Relaxed structures: RuPt2Au

Films of RuPt2Au with (11-20) faces were cut to different thicknesses. Each has the bulk's composition, and bare surfaces. The in-plane lattice was held at the bulk's, and all atoms relaxed.

RuPt2Au (R-3m), relaxed in r2SCAN (VASP):
{"group": "R-3m", "cell": {"a": 2.782, "c": 27.592}, "sites": [["Au", "3b", 0, 0, 0.5], ["Pt", "6c", 0, 0, 0.255], ["Ru", "3a", 0, 0, 0]]}

RuPt2Au (R-3m), relaxed in PBEsol (VASP):
{"group": "R-3m", "cell": {"a": 2.763, "c": 27.34}, "sites": [["Au", "3b", 0, 0, 0.5], ["Pt", "6c", 0, 0, 0.2547], ["Ru", "3a", 0, 0, 0]]}

The (11-20) surface of RuPt2Au (R-3m), 4.1 Å film, relaxed in r2SCAN (VASP):
12
Lattice="9.3371 0.0035 0 -0.8309 4.7471 0 0 0 15.7628" pbc="T T F"
Au 4.669 0.002 6.409
Pt 1.908 1.223 6.547
Pt 6.599 3.528 6.547
Ru -0.415 2.374 6.722
Ru 0 0 7.881
Pt 6.819 1.128 7.881
Au 4.253 2.375 7.881
Pt 1.687 3.622 7.881
Ru -0.415 2.374 9.04
Pt 1.908 1.223 9.216
Pt 6.599 3.528 9.216
Au 4.669 0.002 9.354

The (11-20) surface of RuPt2Au (R-3m), 4.1 Å film, relaxed in PBEsol (VASP):
12
Lattice="9.252 0.0002 0 -0.825 4.7133 0 0 0 15.7628" pbc="T T F"
Au 4.626 0 6.428
Pt 1.911 1.216 6.563
Pt 6.516 3.498 6.563
Ru -0.413 2.357 6.727
Ru 0 0 7.881
Pt 6.755 1.113 7.881
Au 4.213 2.357 7.881
Pt 1.672 3.601 7.881
Ru -0.413 2.357 9.036
Pt 1.911 1.216 9.2
Pt 6.516 3.498 9.2
Au 4.626 0 9.335

The (11-20) surface of RuPt2Au (R-3m), 5.5 Å film, relaxed in r2SCAN (VASP):
16
Lattice="9.3371 0.0035 0 -0.8309 4.7471 0 0 0 17.1441" pbc="T T F"
Au 4.669 0.002 6.396
Pt 1.922 1.254 6.585
Pt 6.584 3.496 6.585
Ru -0.415 2.374 6.934
Au 4.253 2.375 7.698
Ru 0 0 7.753
Pt 6.821 1.076 7.754
Pt 1.685 3.675 7.754
Au 4.669 0.002 9.446
Pt 2.101 1.301 9.39
Ru -0.415 2.374 9.391
Pt 6.405 3.449 9.39
Ru 0 0 10.21
Pt 7 1.123 10.559
Pt 1.506 3.628 10.559
Au 4.253 2.375 10.748

The (11-20) surface of RuPt2Au (R-3m), 5.5 Å film, relaxed in PBEsol (VASP):
16
Lattice="9.252 0.0002 0 -0.825 4.7133 0 0 0 17.1441" pbc="T T F"
Au 4.626 0 6.437
Pt 1.923 1.231 6.594
Pt 6.504 3.482 6.594
Ru -0.413 2.357 6.9
Au 4.213 2.357 7.728
Ru 0 0 7.778
Pt 6.769 1.086 7.779
Pt 1.658 3.628 7.779
Au 4.626 0 9.416
Pt 2.07 1.271 9.365
Ru -0.413 2.357 9.366
Pt 6.357 3.442 9.365
Ru 0 0 10.244
Pt 6.917 1.126 10.55
Pt 1.51 3.588 10.55
Au 4.213 2.357 10.708

The (11-20) surface of RuPt2Au (R-3m), 6.9 Å film, relaxed in r2SCAN (VASP):
20
Lattice="9.3371 0.0035 0 -0.8309 4.7471 0 0 0 18.5255" pbc="T T F"
Au 4.669 0.002 6.36
Pt 1.929 1.207 6.597
Pt 6.577 3.544 6.597
Ru -0.415 2.374 6.815
Au 4.253 2.375 7.682
Pt 6.851 1.139 7.788
Pt 1.655 3.612 7.788
Ru 0 0 7.883
Au 4.669 0.002 9.263
Pt 2.039 1.215 9.263
Ru -0.415 2.374 9.263
Pt 6.467 3.535 9.263
Ru 0 0 10.643
Pt 6.851 1.139 10.738
Pt 1.655 3.612 10.738
Au 4.253 2.375 10.843
Ru -0.415 2.374 11.711
Pt 1.929 1.207 11.929
Pt 6.577 3.544 11.929
Au 4.669 0.002 12.166

The (11-20) surface of RuPt2Au (R-3m), 6.9 Å film, relaxed in PBEsol (VASP):
20
Lattice="9.252 0.0002 0 -0.825 4.7133 0 0 0 18.5255" pbc="T T F"
Au 4.626 0 6.399
Pt 1.928 1.191 6.607
Pt 6.499 3.523 6.607
Ru -0.413 2.357 6.805
Au 4.213 2.357 7.716
Pt 6.791 1.138 7.807
Pt 1.636 3.575 7.807
Ru 0 0 7.898
Au 4.626 0 9.263
Pt 2.025 1.206 9.263
Ru -0.413 2.357 9.263
Pt 6.402 3.508 9.263
Ru 0 0 10.628
Pt 6.791 1.138 10.719
Pt 1.636 3.575 10.719
Au 4.213 2.357 10.809
Ru -0.413 2.357 11.72
Pt 1.928 1.191 11.919
Pt 6.499 3.523 11.919
Au 4.626 0 12.126

The (11-20) surface of RuPt2Au (R-3m), 8.3 Å film, relaxed in r2SCAN (VASP):
24
Lattice="9.3371 0.0035 0 -0.8309 4.7471 0 0 0 19.9069" pbc="T T F"
Au 4.669 0.002 6.357
Pt 1.894 1.222 6.557
Pt 6.612 3.528 6.557
Ru -0.415 2.374 6.83
Au 4.253 2.375 7.646
Pt 6.851 1.131 7.787
Pt 1.655 3.619 7.787
Ru 0 0 7.887
Au 4.669 0.002 9.264
Pt 2.022 1.181 9.257
Ru -0.415 2.374 9.297
Pt 6.484 3.569 9.257
Ru 0 0 10.61
Pt 6.9 1.196 10.65
Au 4.253 2.375 10.643
Pt 1.607 3.555 10.65
Ru -0.415 2.374 12.02
Pt 2.07 1.246 12.12
Pt 6.436 3.505 12.12
Au 4.669 0.002 12.261
Ru 0 0 13.077
Pt 7.028 1.155 13.35
Pt 1.478 3.596 13.35
Au 4.253 2.375 13.55

The (11-20) surface of RuPt2Au (R-3m), 8.3 Å film, relaxed in PBEsol (VASP):
24
Lattice="9.252 0.0002 0 -0.825 4.7133 0 0 0 19.9069" pbc="T T F"
Au 4.626 0 6.394
Pt 1.899 1.203 6.59
Pt 6.528 3.51 6.59
Ru -0.413 2.357 6.82
Au 4.213 2.357 7.679
Pt 6.795 1.132 7.818
Pt 1.632 3.581 7.818
Ru 0 0 7.918
Au 4.626 0 9.265
Pt 2.012 1.182 9.266
Ru -0.413 2.357 9.296
Pt 6.415 3.532 9.266
Ru 0 0 10.611
Pt 6.827 1.175 10.641
Au 4.213 2.357 10.641
Pt 1.6 3.539 10.641
Ru -0.413 2.357 11.989
Pt 2.044 1.225 12.089
Pt 6.383 3.489 12.089
Au 4.626 0 12.228
Ru 0 0 13.087
Pt 6.94 1.154 13.317
Pt 1.487 3.56 13.317
Au 4.213 2.357 13.513
